Relaxed structures: Al4HfZrC5

One point defect at a time was put into Al4HfZrC5: C vacancy (site 1 of 5); Al vacancy (site 1 of 4). The perfect cell has 33 atoms. Its lattice was held, and the atoms relaxed.

A neutral C vacancy (site 1 of 5) in Al4HfZrC5 (R3m), 33-atom cell, relaxed in PBEsol (VASP):
32
Lattice="-4.9813 -2.876 0 0 -5.7519 0 1.6604 0.9587 13.585" pbc="T T T"
Zr -1.66 -0.959 1.307
Zr -3.321 -3.835 1.361
Zr 0 -3.835 1.361
C -1.661 -4.792 2.735
C -3.321 -1.918 2.735
C 0.001 -1.918 2.735
Al -3.316 -5.755 3.608
Al -1.66 -2.87 3.608
Al -0.005 -0.003 3.608
C -3.32 -5.752 5.552
C -1.66 -2.875 5.552
C 0 0 5.551
Al -1.656 -4.795 5.829
Al -3.326 -1.92 5.829
Al 0 -1.912 5.829
Al -3.321 -5.752 7.669
Al -1.66 -2.876 7.669
Al 0 0 7.709
C -1.662 -4.792 8.046
C -3.32 -1.917 8.046
C 0 -1.919 8.046
Al -1.791 -4.717 9.945
Al 0 -2.069 9.945
Al -3.19 -1.842 9.945
C -3.321 -5.752 10.901
C -1.66 -2.876 10.901
Hf -3.245 -3.879 12.326
Hf 0 -3.746 12.326
Hf -1.737 -1.003 12.326
C -1.662 -4.792 13.546
C -3.319 -1.916 13.546
C 0 -1.92 13.546

A neutral Al vacancy (site 1 of 4) in Al4HfZrC5 (R3m), 33-atom cell, relaxed in PBEsol (VASP):
32
Lattice="-4.9813 -2.876 0 0 -5.7519 0 1.6604 0.9587 13.585" pbc="T T T"
Zr -1.659 -6.693 1.275
Zr -3.338 -3.845 1.276
Zr 0.016 -3.842 1.275
C -1.66 -4.79 2.687
C -3.318 -1.919 2.687
C -0.002 -1.918 2.696
Al -3.315 -5.755 3.578
Al 0 -5.746 3.578
Al -1.665 -2.879 3.573
C -3.31 -5.758 5.535
C 0 -5.739 5.535
C -1.671 -2.882 5.534
Al -0.001 -1.918 5.82
Al -1.661 -4.793 5.916
Al -3.321 -1.918 5.916
Al -3.34 -5.741 7.813
Al -1.642 -2.865 7.814
Al 0 -0.022 7.813
C 0 -1.918 7.921
C -1.661 -4.793 8.074
C -3.321 -1.918 8.074
Al -1.66 -4.793 10.034
Al -3.321 -1.917 10.034
C -3.229 -5.805 10.974
C 0 -5.646 10.974
C -1.752 -2.929 10.974
Hf -3.373 -3.865 12.159
Hf 0 -3.774 12.159
Hf -1.608 -0.989 12.159
C 0 -1.917 13.548
C -3.321 -7.668 13.568
C -1.66 -4.794 13.568
